BaAl2As2 (R-3m)

This crystal was built from BaGa2As2 (R-3m) by replacing Ga by Al.

How was it computed?
Structure relaxed by r2SCAN in the program VASP. Also run on that structure: MGGAC (VASP). Relaxed separately: PBEsol (Quantum ESPRESSO) and the machine-learned potential PET-OMat-S.

Computing times, on virtual CPUs of a shared Intel Xeon server
Method | k-points | One run
r2SCAN (VASP) | 11×11×11 | not given
r2SCAN (GPAW) | 11×11×11 | 9.1 min on 8 CPUs
PBEsol (Quantum ESPRESSO) | 11×11×11 | not given
MGGAC (VASP) | 11×11×11 | not given
HSE06 (VASP) | 10×10×10 | not given
PET-OMat-S | n/a | under 1 s on 1 CPU
One run is the wall time to compute the 5-atom cell from scratch, at fixed geometry with those k-points, plus any analysis of its bands, orbitals and charges, which differs between methods. HSE06 (VASP) takes its exact exchange from every second k-point along each axis.

MGGAC is a meta-GGA whose exchange comes from a model hole and depends on the kinetic energy density alone. The density of states is a broadened average over interpolated bands, and can be 20% or more from the value at the Fermi level itself.

Where are the atoms?
{"space_group": "R-3m (No. 166, hexagonal axes)", "abc_angstrom": [4.109, 4.109, 27.065], "angles": [90, 90, 120], "sites": [["Al", "6c", 0, 0, 0.4527], ["As", "6c", 0, 0, 0.2495], ["Ba", "3a", 0, 0, 0]]}

What is known of its stability?
At 0 K, PET-OMat-S finds no imaginary vibration in a supercell of 80 atoms.

What does the calculation predict?
Property | Method and value
Band gap (eV) | r2SCAN gives 0.00, PBEsol gives 0.00, MGGAC gives 0.22
Formation energy (eV/atom) | r2SCAN gives −0.796, PBEsol gives −0.627, PET-OMat-S gives −0.625
Volume per atom (Å³) | r2SCAN gives 26.39, PBEsol gives 25.91, PET-OMat-S gives 27.00
Bulk modulus (GPa) | PET-OMat-S gives 52
Density of states at E_F (states/eV per atom) | r2SCAN gives 0.06, PBEsol gives 0.10

It has no band gap in r2SCAN, and the states at the Fermi level are mainly Ba d and As p.